Crystal record: Mg6ZnS2Se5 (R3m)

Mg6ZnS2Se5 was derived from Cd6ZnS2Se5 (R3m; itself made from CdSe by substitution) by replacing Cd by Mg.

The geometry is from r2SCAN (our DFT code, 500 eV cutoff) under symmetry constraints. Values from the hybrid HSE06 (our DFT code) and PBEsol (our DFT code) follow a separate relaxation.

Computing times, on virtual CPUs of a shared AMD EPYC server
Method | k-points | One run
r2SCAN (our DFT code) | 7×7×7 | 2 min on 2 CPUs
PBEsol (our DFT code) | 7×7×7 | 2.4 min on 1 CPU
MS-PBEl (VASP) | 7×7×7 | not given
r2SCAN+SOC (our DFT code) | 7×7×7 | 3.5 min on 6 CPUs
PBE0 (our DFT code) | 4×4×4 | 1.9 min on 4 CPUs
HSE06 (our DFT code) | 4×4×4 | 90 s on 4 CPUs
One run is the wall time to compute the 14-atom cell from scratch, at fixed geometry with those k-points, plus any analysis of its bands, orbitals and charges, which differs between methods. Semilocal runs correct the energies, forces and stresses of PBE0 (our DFT code) and HSE06 (our DFT code) for a coarse k-mesh, and a single run's time leaves them out.

The formation energy's elemental references include the S8 molecule. The HSE06 k-mesh is coarse, which can put its gap about 0.1 eV off.

The crystal is trigonal (R3m). Its primitive cell in POSCAR format:
Mg6ZnS2Se5
1.0
2.0578 3.5643 0
-2.0578 3.5643 0
0 -2.3762 23.5822
S Zn Se Mg
2 1 5 6
Direct
0.6065 0.6065 0.8195
0.7504 0.7504 0.2512
0.8578 0.8578 0.5733
0.3201 0.3201 0.9604
0.8925 0.8925 0.6774
0.1801 0.1801 0.5403
0.4641 0.4641 0.3922
0.0361 0.0361 0.1084
0.9998 0.9998 0.9993
0.2838 0.2838 0.8513
0.5718 0.5718 0.7155
0.1436 0.1436 0.4309
0.4277 0.4277 0.2831
0.7158 0.7158 0.1473

Band gap (eV): r2SCAN gives 2.64, HSE06 gives 3.08, PBEsol gives 1.96
Formation energy (eV/atom): r2SCAN gives −1.422, HSE06 gives −1.370, PBEsol gives −1.183
Volume per atom (Å³): r2SCAN gives 24.71, HSE06 gives 24.82, PBEsol gives 24.53
Bulk modulus (GPa): PBEsol gives 52
Harmonic-mean electron mass (m_e): r2SCAN gives 0.224, HSE06 gives 0.212, PBEsol gives 0.185
Harmonic-mean hole mass (m_e): r2SCAN gives 0.55, HSE06 gives 0.55, PBEsol gives 0.49

In r2SCAN the gap is direct; the valence edge is mainly Se p; the conduction edge is mainly Zn s and Se s.

At 0 K, r2SCAN finds no imaginary vibration at the zone centre.